Computed properties of CsRbAuInCl6 (F-43m)

This crystal was modelled from Cs2AgInBr6 (Fm-3m) by replacing 50% of the Cs by Rb in an ordered pattern, then replacing Br by Cl, then replacing Ag by Au.

How was it computed?
The geometry is from PBEsol (GPAW, 550 eV cutoff) under symmetry constraints. Values from the machine-learned potential PET-MAD-S 1.6 and PBE+D3(BJ) (VASP) follow a separate relaxation.

Computing times, on virtual CPUs of a shared server
Method | k-points | One run
PBEsol (GPAW) | 6×6×6 | 3.3 min on 2 CPUs
PBE+D3(BJ) (VASP) | 6×6×6 | not given
PET-MAD-S 1.6 | n/a | under 1 s on 1 CPU
One run is the wall time to compute the 10-atom cell from scratch, at fixed geometry with those k-points, plus any analysis of its bands, orbitals and charges, which differs between methods.

A machine-learned potential finds that this structure, once disturbed, distorts and gains at least 53 meV per atom.

What does the calculation predict?
Method | Formation energy (eV/atom) | Volume per atom (Å³)
PBEsol | −1.312 | 27.79
PET-MAD-S 1.6 | −1.518 | 28.92
PBE+D3(BJ) | −1.364 | 28.59

It has no band gap in PBEsol. mBJ in the program VASP has no result, as it failed a test of convergence.

What is known of its stability?
At 0 K, PET-MAD-S 1.6 finds it unstable against strain.

Where are the atoms?
The crystal is cubic (F-43m). Its primitive cell in JSON:
{"lattice_angstrom": [[0.0, 5.1798, 5.1798], [-5.1798, 5.1798, 0.0], [-5.1798, 0.0, 5.1798]], "species": ["Cl", "Cl", "Cl", "Cl", "Cl", "Cl", "Au", "In", "Rb", "Cs"], "fractional": [[0.2455, 0.7545, 0.7545], [0.2455, 0.7545, 0.2455], [0.7545, 0.2455, 0.2455], [0.2455, 0.2455, 0.7545], [0.7545, 0.7545, 0.2455], [0.7545, 0.2455, 0.7545], [0.5, 0.5, 0.5], [0.0, 0.0, 0.0], [0.25, 0.25, 0.25], [0.75, 0.75, 0.75]]}